Relaxed structures: ScNiSb

One point defect at a time was put into ScNiSb: Sc-on-Ni antisite; Sc interstitial. The perfect cell has 24 atoms. Its lattice was held, and the atoms relaxed.

A neutral Sc-on-Ni antisite in ScNiSb (F-43m), 24-atom cell, relaxed in r2SCAN (VASP):
{"group": "F-43m", "cell": {"a": 12.166}, "sites": [["Ni", "4b", 0, 0, 0.5], ["Ni", "24g", 0.0004, 0.25, 0.75], ["Sb", "16e", 0.1215, 0.1215, 0.6215], ["Sb", "16e", 0.128, 0.128, 0.128], ["Sc", "4a", 0, 0, 0], ["Sc", "16e", 0.1259, 0.1259, 0.3741], ["Sc", "16e", 0.1379, 0.1379, 0.8621]]}

A neutral Sc-on-Ni antisite in ScNiSb (F-43m), 24-atom cell, relaxed in LDA (Quantum ESPRESSO):
{"group": "F-43m", "cell": {"a": 11.943}, "sites": [["Ni", "4b", 0, 0, 0.5], ["Ni", "24g", 0.0007, 0.25, 0.75], ["Sb", "16e", 0.1218, 0.1218, 0.6218], ["Sb", "16e", 0.1283, 0.1283, 0.1283], ["Sc", "4a", 0, 0, 0], ["Sc", "16e", 0.1257, 0.1257, 0.3743], ["Sc", "16e", 0.1368, 0.1368, 0.8632]]}

A neutral Sc interstitial in ScNiSb (F-43m), 24-atom cell, spin-polarized, relaxed in LDA (Quantum ESPRESSO) (doubtful):
{"group": "F-43m", "cell": {"a": 11.943}, "sites": [["Ni", "4a", 0, 0, 0], ["Ni", "4b", 0, 0, 0.5], ["Ni", "24g", 0.005, 0.25, 0.75], ["Sb", "16e", 0.1197, 0.1197, 0.6197], ["Sb", "16e", 0.1278, 0.1278, 0.1278], ["Sc", "4d", 0.25, 0.25, 0.75], ["Sc", "16e", 0.1164, 0.1164, 0.8836], ["Sc", "16e", 0.1277, 0.1277, 0.3723]]}
